Relaxed structures: InAl3N4

A uniaxial stress strained InAl3N4 along [100]. Positive strain is tensile. Indices refer to the conventional cell of the ordered crystal (Amm2). The atoms and the rest of the lattice relaxed, so that the only stress is the imposed one.

InAl3N4 (Amm2), -0.8% uniaxial strain along [100], relaxed in r2SCAN (VASP):
{"group": "Amm2", "cell": {"a": 3.167, "b": 6.415, "c": 9.119}, "sites": [["Al", "2a", 0, 0, 0.4984], ["Al", "4e", 0.5, 0.2478, 0.2502], ["In", "2a", 0, 0, 0.9982], ["N", "2b", 0.5, 0, 0.1462], ["N", "2b", 0.5, 0, 0.6256], ["N", "4d", 0, 0.2307, 0.3656]]}

InAl3N4 (Amm2), -0.8% uniaxial strain along [100], relaxed in PBEsol (Quantum ESPRESSO):
{"group": "Amm2", "cell": {"a": 3.171, "b": 6.421, "c": 9.118}, "sites": [["Al", "2a", 0, 0, 0.4985], ["Al", "4e", 0.5, 0.2487, 0.2501], ["In", "2a", 0, 0, 0.9983], ["N", "2b", 0.5, 0, 0.1459], ["N", "2b", 0.5, 0, 0.6256], ["N", "4d", 0, 0.2311, 0.3658]]}

InAl3N4 (Amm2), -1.6% uniaxial strain along [100], relaxed in r2SCAN (VASP):
{"group": "Amm2", "cell": {"a": 3.141, "b": 6.411, "c": 9.161}, "sites": [["Al", "2a", 0, 0, 0.4984], ["Al", "4e", 0.5, 0.2476, 0.25], ["In", "2a", 0, 0, 0.9977], ["N", "2b", 0.5, 0, 0.1463], ["N", "2b", 0.5, 0, 0.6258], ["N", "4d", 0, 0.2306, 0.366]]}

InAl3N4 (Amm2), -1.6% uniaxial strain along [100], relaxed in PBEsol (Quantum ESPRESSO):
{"group": "Amm2", "cell": {"a": 3.146, "b": 6.416, "c": 9.162}, "sites": [["Al", "2a", 0, 0, 0.4985], ["Al", "4e", 0.5, 0.2485, 0.2499], ["In", "2a", 0, 0, 0.9978], ["N", "2b", 0.5, 0, 0.146], ["N", "2b", 0.5, 0, 0.6258], ["N", "4d", 0, 0.231, 0.3661]]}

InAl3N4 (Amm2), -2.4% uniaxial strain along [100], relaxed in r2SCAN (VASP):
{"group": "Amm2", "cell": {"a": 3.116, "b": 6.406, "c": 9.202}, "sites": [["Al", "2a", 0, 0, 0.4983], ["Al", "4e", 0.5, 0.2475, 0.2498], ["In", "2a", 0, 0, 0.9971], ["N", "2b", 0.5, 0, 0.1465], ["N", "2b", 0.5, 0, 0.6259], ["N", "4d", 0, 0.2304, 0.3663]]}

InAl3N4 (Amm2), -2.4% uniaxial strain along [100], relaxed in PBEsol (Quantum ESPRESSO):
{"group": "Amm2", "cell": {"a": 3.12, "b": 6.411, "c": 9.205}, "sites": [["Al", "2a", 0, 0, 0.4984], ["Al", "4e", 0.5, 0.2484, 0.2496], ["In", "2a", 0, 0, 0.9972], ["N", "2b", 0.5, 0, 0.1461], ["N", "2b", 0.5, 0, 0.626], ["N", "4d", 0, 0.2308, 0.3665]]}

InAl3N4 (Amm2), -2.4% uniaxial strain along [100], other dimensions held, relaxed in r2SCAN (VASP):
{"group": "Amm2", "cell": {"a": 3.116, "b": 6.42, "c": 9.076}, "sites": [["Al", "2a", 0, 0, 0.4987], ["Al", "4e", 0.5, 0.2473, 0.2496], ["In", "2a", 0, 0, 0.9963], ["N", "2b", 0.5, 0, 0.1465], ["N", "2b", 0.5, 0, 0.6266], ["N", "4d", 0, 0.2299, 0.3663]]}

InAl3N4 (Amm2), -2.4% uniaxial strain along [100], other dimensions held, relaxed in PBEsol (Quantum ESPRESSO):
{"group": "Amm2", "cell": {"a": 3.12, "b": 6.426, "c": 9.074}, "sites": [["Al", "2a", 0, 0, 0.4987], ["Al", "4e", 0.5, 0.2483, 0.2495], ["In", "2a", 0, 0, 0.9964], ["N", "2b", 0.5, 0, 0.1462], ["N", "2b", 0.5, 0, 0.6266], ["N", "4d", 0, 0.2304, 0.3665]]}
